Relaxed structures: CuAlO2

In CuAlO2, a fraction x of the Cu atoms was replaced by Ag. Every composition used one cell of 12 atoms with 3 of these sites, and the atoms and the lattice relaxed.

Cu2AgAl3O6 (C2/m), relaxed in r2SCAN (VASP):
{"group": "C2/m", "cell": {"a": 4.947, "b": 8.554, "c": 6.039, "beta": 105.61}, "sites": [["Ag", "2a", 0, 0, 0], ["Al", "2d", 0, 0.5, 0.5], ["Al", "4h", 0, 0.1678, 0.5], ["Cu", "4g", 0, 0.3315, 0], ["O", "4i", 0.1207, 0, 0.3488], ["O", "8j", 0.1081, 0.3314, 0.3277]]}

Cu2AgAl3O6 (C2/m), relaxed in PBEsol (VASP):
{"group": "C2/m", "cell": {"a": 4.956, "b": 8.572, "c": 6.02, "beta": 105.75}, "sites": [["Ag", "2a", 0, 0, 0], ["Al", "2d", 0, 0.5, 0.5], ["Al", "4h", 0, 0.168, 0.5], ["Cu", "4g", 0, 0.3314, 0], ["O", "4i", 0.1197, 0, 0.3473], ["O", "8j", 0.1077, 0.3316, 0.3266]]}

Cu2AgAl3O6 (C2/m), relaxed in LDA (Quantum ESPRESSO):
{"group": "C2/m", "cell": {"a": 4.904, "b": 8.48, "c": 5.966, "beta": 105.71}, "sites": [["Ag", "2a", 0, 0, 0], ["Al", "2d", 0, 0.5, 0.5], ["Al", "4h", 0, 0.1682, 0.5], ["Cu", "4g", 0, 0.3315, 0], ["O", "4i", 0.1197, 0, 0.3471], ["O", "8j", 0.1075, 0.3316, 0.3257]]}

CuAg2Al3O6 (C2/m), relaxed in PBEsol (VASP):
{"group": "C2/m", "cell": {"a": 4.974, "b": 8.604, "c": 6.166, "beta": 105.39}, "sites": [["Ag", "4g", 0, 0.334, 0], ["Al", "2d", 0, 0.5, 0.5], ["Al", "4h", 0, 0.1656, 0.5], ["Cu", "2a", 0, 0, 0], ["O", "4i", 0.1056, 0, 0.3248], ["O", "8j", 0.1174, 0.335, 0.3448]]}

CuAg2Al3O6 (C2/m), relaxed in LDA (Quantum ESPRESSO):
{"group": "C2/m", "cell": {"a": 4.922, "b": 8.514, "c": 6.113, "beta": 105.35}, "sites": [["Ag", "4g", 0, 0.334, 0], ["Al", "2d", 0, 0.5, 0.5], ["Al", "4h", 0, 0.1655, 0.5], ["Cu", "2a", 0, 0, 0], ["O", "4i", 0.1053, 0, 0.3238], ["O", "8j", 0.1173, 0.3349, 0.3445]]}
